Relaxed structures: RuSi

One point defect at a time was put into RuSi: Ru-on-Si antisite; Ru vacancy; Si-on-Ru antisite. The perfect cell has 32 atoms. Its lattice was held, and the atoms relaxed.

A neutral Ru-on-Si antisite in RuSi (P213), 32-atom cell, relaxed in PBE (VASP):
{"group": "R3", "cell": {"a": 13.393, "c": 8.201}, "sites": [["Ru", "3a", 0, 0, 0.1116], ["Ru", "3a", 0, 0, 0.4128], ["Ru", "9b", 0.0003, 0.4996, 0.378], ["Ru", "9b", 0.0416, 0.7058, 0.2074], ["Ru", "9b", 0.0441, 0.205, 0.2001], ["Ru", "9b", 0.1249, 0.0043, 0.8713], ["Ru", "9b", 0.1594, 0.4517, 0.206], ["Si", "9b", 0.0011, 0.4999, 0.0863], ["Si", "9b", 0.0228, 0.3851, 0.6331], ["Si", "9b", 0.0247, 0.8858, 0.6348], ["Si", "9b", 0.028, 0.81, 0.9731], ["Si", "9b", 0.193, 0.7203, 0.9685]]}

A neutral Ru vacancy in RuSi (P213), 32-atom cell, relaxed in PBE (VASP):
{"group": "R3", "cell": {"a": 13.393, "c": 8.201}, "sites": [["Ru", "9b", 0.041, 0.7076, 0.709], ["Ru", "9b", 0.0442, 0.2008, 0.7022], ["Ru", "9b", 0.1252, 0.0026, 0.3738], ["Ru", "9b", 0.1649, 0.3335, 0.2113], ["Ru", "9b", 0.1661, 0.4575, 0.7082], ["Si", "3a", 0, 0, 0.6089], ["Si", "9b", 0.0027, 0.5002, 0.5873], ["Si", "9b", 0.0207, 0.3874, 0.1376], ["Si", "9b", 0.0255, 0.8894, 0.1345], ["Si", "9b", 0.0287, 0.8083, 0.4689], ["Si", "9b", 0.1822, 0.1356, 0.8044]]}

A neutral Si-on-Ru antisite in RuSi (P213), 32-atom cell, spin-polarized, relaxed in PBE (VASP):
{"group": "R3", "cell": {"a": 13.393, "c": 8.201}, "sites": [["Ru", "9b", 0.0436, 0.702, 0.7053], ["Ru", "9b", 0.0482, 0.2035, 0.7026], ["Ru", "9b", 0.1271, 0.0031, 0.3731], ["Ru", "9b", 0.1639, 0.3375, 0.2127], ["Ru", "9b", 0.1756, 0.4719, 0.6967], ["Si", "3a", 0, 0, 0.5943], ["Si", "3a", 0, 0, 0.9296], ["Si", "9b", 0.0197, 0.3876, 0.1376], ["Si", "9b", 0.0244, 0.8771, 0.154], ["Si", "9b", 0.0288, 0.8081, 0.4722], ["Si", "9b", 0.1668, 0.337, 0.9162], ["Si", "9b", 0.1895, 0.7194, 0.455]]}
